Relaxed structures: ScAl2Ga2N5

In ScAl2Ga2N5, every Sc atom was replaced by Y or Lu. Each began in the structure of ScAl2Ga2N5, and the atoms and the lattice relaxed within its symmetry.

ScAl2Ga2N5 (R3m), relaxed in r2SCAN (our DFT code):
{"group": "R3m", "cell": {"a": 3.19, "c": 39.424}, "sites": [["Al", "3a", 0, 0, 0.3997], ["Al", "3a", 0, 0, 0.7962], ["Ga", "3a", 0, 0, 0.0019], ["Ga", "3a", 0, 0, 0.6027], ["N", "3a", 0, 0, 0.1448], ["N", "3a", 0, 0, 0.3518], ["N", "3a", 0, 0, 0.5534], ["N", "3a", 0, 0, 0.748], ["N", "3a", 0, 0, 0.9524], ["Sc", "3a", 0, 0, 0.1992]]}

ScAl2Ga2N5 (R3m), relaxed in LDA (VASP):
{"group": "R3m", "cell": {"a": 3.164, "c": 39.119}, "sites": [["Al", "3a", 0, 0, 0.2036], ["Al", "3a", 0, 0, 0.6003], ["Ga", "3a", 0, 0, 0.3973], ["Ga", "3a", 0, 0, 0.9982], ["N", "3a", 0, 0, 0.0477], ["N", "3a", 0, 0, 0.252], ["N", "3a", 0, 0, 0.4466], ["N", "3a", 0, 0, 0.6484], ["N", "3a", 0, 0, 0.8549], ["Sc", "3a", 0, 0, 0.8009]]}

YAl2Ga2N5 (R3m), unstable to distortion according to a learned potential, relaxed in PBEsol (our DFT code):
{"group": "R3m", "cell": {"a": 3.23, "c": 40.375}, "sites": [["Al", "3a", 0, 0, 0.2066], ["Al", "3a", 0, 0, 0.6014], ["Ga", "3a", 0, 0, 0.3946], ["Ga", "3a", 0, 0, 0.9973], ["N", "3a", 0, 0, 0.0457], ["N", "3a", 0, 0, 0.2538], ["N", "3a", 0, 0, 0.4426], ["N", "3a", 0, 0, 0.6484], ["N", "3a", 0, 0, 0.8585], ["Y", "3a", 0, 0, 0.8011]]}

YAl2Ga2N5 (R3m), unstable to distortion according to a learned potential, relaxed in LDA (VASP):
{"group": "R3m", "cell": {"a": 3.203, "c": 40.111}, "sites": [["Al", "3a", 0, 0, 0.2066], ["Al", "3a", 0, 0, 0.6015], ["Ga", "3a", 0, 0, 0.3945], ["Ga", "3a", 0, 0, 0.9974], ["N", "3a", 0, 0, 0.0457], ["N", "3a", 0, 0, 0.2539], ["N", "3a", 0, 0, 0.4424], ["N", "3a", 0, 0, 0.6485], ["N", "3a", 0, 0, 0.8585], ["Y", "3a", 0, 0, 0.8011]]}

LuAl2Ga2N5 (R3m), relaxed in PBEsol (our DFT code):
{"group": "R3m", "cell": {"a": 3.215, "c": 39.968}, "sites": [["Al", "3a", 0, 0, 0.3991], ["Al", "3a", 0, 0, 0.7946], ["Ga", "3a", 0, 0, 0.0024], ["Ga", "3a", 0, 0, 0.6043], ["Lu", "3a", 0, 0, 0.1988], ["N", "3a", 0, 0, 0.1429], ["N", "3a", 0, 0, 0.3517], ["N", "3a", 0, 0, 0.5558], ["N", "3a", 0, 0, 0.7469], ["N", "3a", 0, 0, 0.9535]]}

LuAl2Ga2N5 (R3m), relaxed in LDA (VASP):
{"group": "R3m", "cell": {"a": 3.19, "c": 39.717}, "sites": [["Al", "3a", 0, 0, 0.399], ["Al", "3a", 0, 0, 0.7946], ["Ga", "3a", 0, 0, 0.0023], ["Ga", "3a", 0, 0, 0.6045], ["Lu", "3a", 0, 0, 0.1988], ["N", "3a", 0, 0, 0.1428], ["N", "3a", 0, 0, 0.3516], ["N", "3a", 0, 0, 0.556], ["N", "3a", 0, 0, 0.7469], ["N", "3a", 0, 0, 0.9536]]}

YAl2Ga2N5 (R3m), held on the lattice of ScAl2Ga2N5, relaxed in r2SCAN (our DFT code):
{"group": "R3m", "cell": {"a": 3.19, "c": 39.425}, "sites": [["Al", "3a", 0, 0, 0.3987], ["Al", "3a", 0, 0, 0.7932], ["Ga", "3a", 0, 0, 0.0029], ["Ga", "3a", 0, 0, 0.6058], ["N", "3a", 0, 0, 0.141], ["N", "3a", 0, 0, 0.3516], ["N", "3a", 0, 0, 0.5577], ["N", "3a", 0, 0, 0.7459], ["N", "3a", 0, 0, 0.9544], ["Y", "3a", 0, 0, 0.1988]]}

YAl2Ga2N5 (R3m), held on the lattice of ScAl2Ga2N5, relaxed in PBEsol (our DFT code):
{"group": "R3m", "cell": {"a": 3.189, "c": 39.381}, "sites": [["Al", "3a", 0, 0, 0.3988], ["Al", "3a", 0, 0, 0.7934], ["Ga", "3a", 0, 0, 0.0029], ["Ga", "3a", 0, 0, 0.6057], ["N", "3a", 0, 0, 0.1412], ["N", "3a", 0, 0, 0.3515], ["N", "3a", 0, 0, 0.5575], ["N", "3a", 0, 0, 0.7459], ["N", "3a", 0, 0, 0.9542], ["Y", "3a", 0, 0, 0.1987]]}

YAl2Ga2N5 (R3m), held on the lattice of ScAl2Ga2N5, relaxed in LDA (VASP):
{"group": "R3m", "cell": {"a": 3.164, "c": 39.119}, "sites": [["Al", "3a", 0, 0, 0.3987], ["Al", "3a", 0, 0, 0.7934], ["Ga", "3a", 0, 0, 0.0029], ["Ga", "3a", 0, 0, 0.6058], ["N", "3a", 0, 0, 0.1412], ["N", "3a", 0, 0, 0.3514], ["N", "3a", 0, 0, 0.5577], ["N", "3a", 0, 0, 0.7459], ["N", "3a", 0, 0, 0.9543], ["Y", "3a", 0, 0, 0.1987]]}
